Computed properties of RbAgTe (P4/nmm)

RbAgTe was derived from NaAgTe (P4/nmm) by replacing Na by Rb.

Method
We optimised the atoms and lattice with plane-wave HSE06 in VASP, keeping the symmetry. We then ran r2SCAN+D3(BJ) (GPAW) on the result. For comparison we relaxed it with r2SCAN (VASP) and the machine-learned potential PET-OMAD-S.

Computing times, on virtual CPUs of a shared Intel Xeon server
Method | k-points | One run
HSE06 (VASP) | 4×4×2 | not given
r2SCAN (VASP) | 6×6×4 | not given
r2SCAN+D3(BJ) (GPAW) | 6×6×4 | 3.8 min on 2 CPUs
TPSSh (VASP) | 4×4×2 | not given
PET-OMAD-S | n/a | under 1 s on 1 CPU
One run is the wall time to compute the 6-atom cell from scratch, at fixed geometry with those k-points, plus any analysis of its bands, orbitals and charges, which differs between methods. Semilocal runs correct the energies, forces and stresses of HSE06 (VASP) and TPSSh (VASP) for a coarse k-mesh, and a single run's time leaves them out.

Spin-orbit coupling is left out of the properties listed below, though the crystal holds Te. The HSE06 k-mesh is coarse, which can put its gap about 0.05 eV off.

Structure
The crystal is tetragonal (P4/nmm). Its primitive cell in POSCAR format:
RbAgTe
1.0
4.9405 0 0
0 4.9405 0
0 0 8.203
Rb Ag Te
2 2 2
Direct
0.5 0 0.3313
0 0.5 0.6687
0 0 0
0.5 0.5 0
0.5 0 0.8023
0 0.5 0.1977

Properties
Property | Method and value
Band gap (eV) | HSE06 gives 1.58, r2SCAN gives 1.27, r2SCAN+D3(BJ) gives 1.24
Formation energy (eV/atom) | HSE06 gives −0.731, r2SCAN gives −0.732, PET-OMAD-S gives −0.573
Volume per atom (Å³) | HSE06 gives 33.37, r2SCAN gives 33.10, PET-OMAD-S gives 31.46
Bulk modulus (GPa) | PET-OMAD-S gives 22
Harmonic-mean electron mass (m_e) | r2SCAN gives 0.174
Highest TO phonon at Γ (cm⁻¹) | HSE06 gives 105, r2SCAN gives 109, PET-OMAD-S gives 115

In HSE06 the valence edge is mainly Te p and Ag d; the conduction edge is mainly Te s and Ag s. All-electron PBEsol in the program FLEUR disagrees on the band gap, giving 0.68 eV. PBEsol in the program VASP disagrees on the band gap, giving 0.71 eV.

Stability
At 0 K, HSE06 finds no imaginary vibration at the zone centre, though PBEsol in the program VASP finds a vibration that is very soft or unstable.